Cu4BiAs3S4 (Pm)

The starting structure is that of CuAsS (Pnma), with 1/4 of the As replaced by Bi in one ordered arrangement.

VASP relaxed the cell in PBEsol, with PBE PAW potentials (S, Cu, As, Bi_d), a 500 eV cutoff, Gaussian smearing of 0.1 eV. A copy was also relaxed with the machine-learned potential SevenNet-l3i5.

Computing times, on virtual CPUs of a shared server
Method | k-points | One run
PBEsol (VASP) | 6×8×3 | 2.6 min on 8 CPUs
SevenNet-l3i5 | n/a | under 1 s on 1 CPU
One run is the wall time to compute the 12-atom cell from scratch, at fixed geometry with those k-points, plus any analysis of its bands, orbitals and charges, which differs between methods.

The density of states is a broadened average over interpolated bands, and can be 20% or more from the value at the Fermi level itself. The formation energy's elemental references include the S8 molecule. The k-mesh alone can make changes of about 3% in the density of states, so its trend here is hardly resolved. A review of the runs doubts the density of states, as the average over energy may be far from the value at the Fermi level itself, and can even change the other way.

Formation energy (eV/atom): PBEsol gives −0.158, SevenNet-l3i5 gives −0.159
Volume per atom (Å³): PBEsol gives 20.00, SevenNet-l3i5 gives 20.91
Bulk modulus (GPa): SevenNet-l3i5 gives 55
Density of states within 0.4 eV of E_F (states/eV per atom): PBEsol gives 0.13

It has no band gap in PBEsol.

At 0 K, SevenNet-l3i5 finds no imaginary vibration in a supercell of 48 atoms.

data_Cu4BiAs3S4
_symmetry_space_group_name_H-M 'Pm'
_symmetry_Int_Tables_number 6
_cell_length_a 5.413
_cell_length_b 3.86
_cell_length_c 11.487
_cell_angle_alpha 90
_cell_angle_beta 90.01
_cell_angle_gamma 90
loop_
_atom_site_label
_atom_site_fract_x
_atom_site_fract_y
_atom_site_fract_z
S1 0.8332 0 0.836
S2 0.6635 0 0.3111
S3 0.1673 0.5 0.1622
S4 0.3288 0.5 0.6745
Cu1 0.4432 0.5 0.3115
Cu2 0.9495 0 0.1687
Cu3 0.5209 0 0.7086
Cu4 0.0613 0.5 0.8274
As1 0.6522 0 0.0157
As2 0.1874 0.5 0.4818
As3 0.3539 0.5 0.9839
Bi1 0.8389 0 0.5185